Relaxed structures: TaWSe3Te

One point defect at a time was put into TaWSe3Te: Se vacancy (site 3 of 3); Ta vacancy. The perfect cell has 36 atoms. Its lattice was held, and the atoms relaxed.

TaWSe3Te (P-6m2), relaxed in r2SCAN+rVV10 (VASP):
{"group": "P-6m2", "cell": {"a": 3.436, "c": 26.748}, "sites": [["Se", "2h", "1/3", "2/3", 0.3209], ["Se", "2i", "2/3", "1/3", 0.0607], ["Se", "2i", "2/3", "1/3", 0.4393], ["Ta", "2i", "2/3", "1/3", 0.2599], ["Te", "2h", "1/3", "2/3", 0.1874], ["W", "1c", "1/3", "2/3", 0], ["W", "1d", "1/3", "2/3", 0.5]]}

TaWSe3Te (P-6m2), relaxed in rev-vdW-DF2 (VASP):
{"group": "P-6m2", "cell": {"a": 3.426, "c": 26.591}, "sites": [["Se", "2h", "1/3", "2/3", 0.3219], ["Se", "2i", "2/3", "1/3", 0.0618], ["Se", "2i", "2/3", "1/3", 0.4382], ["Ta", "2i", "2/3", "1/3", 0.2597], ["Te", "2h", "1/3", "2/3", 0.1859], ["W", "1c", "1/3", "2/3", 0], ["W", "1d", "1/3", "2/3", 0.5]]}

A neutral Se vacancy (site 3 of 3) in TaWSe3Te (P-6m2), 36-atom cell, relaxed in r2SCAN+rVV10 (VASP):
{"group": "P31m", "cell": {"a": 5.952, "c": 26.748}, "sites": [["Se", "1a", 0, 0, 0.0603], ["Se", "1a", 0, 0, 0.4425], ["Se", "1a", 0, 0, 0.9389], ["Se", "2b", "1/3", "2/3", 0.0603], ["Se", "2b", "1/3", "2/3", 0.4394], ["Se", "2b", "1/3", "2/3", 0.5612], ["Se", "2b", "1/3", "2/3", 0.9389], ["Se", "3c", 0, 0.3328, 0.3213], ["Se", "3c", 0, 0.3337, 0.6784], ["Ta", "1a", 0, 0, 0.26], ["Ta", "1a", 0, 0, 0.7391], ["Ta", "2b", "1/3", "2/3", 0.2603], ["Ta", "2b", "1/3", "2/3", 0.7395], ["Te", "3c", 0, 0.3331, 0.8118], ["Te", "3c", 0, 0.3336, 0.1877], ["W", "3c", 0, 0.3333, 0.9996], ["W", "3c", 0, 0.3353, 0.5005]]}

A neutral Se vacancy (site 3 of 3) in TaWSe3Te (P-6m2), 36-atom cell, relaxed in rev-vdW-DF2 (VASP):
{"group": "P31m", "cell": {"a": 5.935, "c": 26.591}, "sites": [["Se", "1a", 0, 0, 0.0615], ["Se", "1a", 0, 0, 0.4402], ["Se", "1a", 0, 0, 0.9378], ["Se", "2b", "1/3", "2/3", 0.0615], ["Se", "2b", "1/3", "2/3", 0.4387], ["Se", "2b", "1/3", "2/3", 0.5621], ["Se", "2b", "1/3", "2/3", 0.9378], ["Se", "3c", 0, 0.3327, 0.3223], ["Se", "3c", 0, 0.3339, 0.6776], ["Ta", "1a", 0, 0, 0.2597], ["Ta", "1a", 0, 0, 0.7394], ["Ta", "2b", "1/3", "2/3", 0.2602], ["Ta", "2b", "1/3", "2/3", 0.74], ["Te", "3c", 0, 0.3329, 0.8135], ["Te", "3c", 0, 0.3337, 0.1862], ["W", "3c", 0, 0.3313, 0.5005], ["W", "3c", 0, 0.3333, 0.9996]]}

A neutral Ta vacancy in TaWSe3Te (P-6m2), 36-atom cell, relaxed in r2SCAN+rVV10 (VASP):
{"group": "P31m", "cell": {"a": 5.952, "c": 26.748}, "sites": [["Se", "1a", 0, 0, 0.0618], ["Se", "1a", 0, 0, 0.4393], ["Se", "1a", 0, 0, 0.5603], ["Se", "1a", 0, 0, 0.9404], ["Se", "2b", "1/3", "2/3", 0.0619], ["Se", "2b", "1/3", "2/3", 0.4392], ["Se", "2b", "1/3", "2/3", 0.5606], ["Se", "2b", "1/3", "2/3", 0.9405], ["Se", "3c", 0, 0.3264, 0.6795], ["Se", "3c", 0, 0.3333, 0.3212], ["Ta", "1a", 0, 0, 0.2602], ["Ta", "2b", "1/3", "2/3", 0.2602], ["Ta", "2b", "1/3", "2/3", 0.7336], ["Te", "3c", 0, 0.3333, 0.1878], ["Te", "3c", 0, 0.3444, 0.8122], ["W", "3c", 0, 0.3334, 0.0012], ["W", "3c", 0, 0.3337, 0.4999]]}

A neutral Ta vacancy in TaWSe3Te (P-6m2), 36-atom cell, relaxed in rev-vdW-DF2 (VASP):
{"group": "P31m", "cell": {"a": 5.935, "c": 26.591}, "sites": [["Se", "1a", 0, 0, 0.0628], ["Se", "1a", 0, 0, 0.4384], ["Se", "1a", 0, 0, 0.5616], ["Se", "1a", 0, 0, 0.9391], ["Se", "2b", "1/3", "2/3", 0.0629], ["Se", "2b", "1/3", "2/3", 0.4383], ["Se", "2b", "1/3", "2/3", 0.562], ["Se", "2b", "1/3", "2/3", 0.9392], ["Se", "3c", 0, 0.3243, 0.6788], ["Se", "3c", 0, 0.3333, 0.3222], ["Ta", "1a", 0, 0, 0.26], ["Ta", "2b", "1/3", "2/3", 0.26], ["Ta", "2b", "1/3", "2/3", 0.7344], ["Te", "3c", 0, 0.3333, 0.1862], ["Te", "3c", 0, 0.3339, 0.813], ["W", "3c", 0, 0.3336, 0.001], ["W", "3c", 0, 0.3338, 0.5001]]}
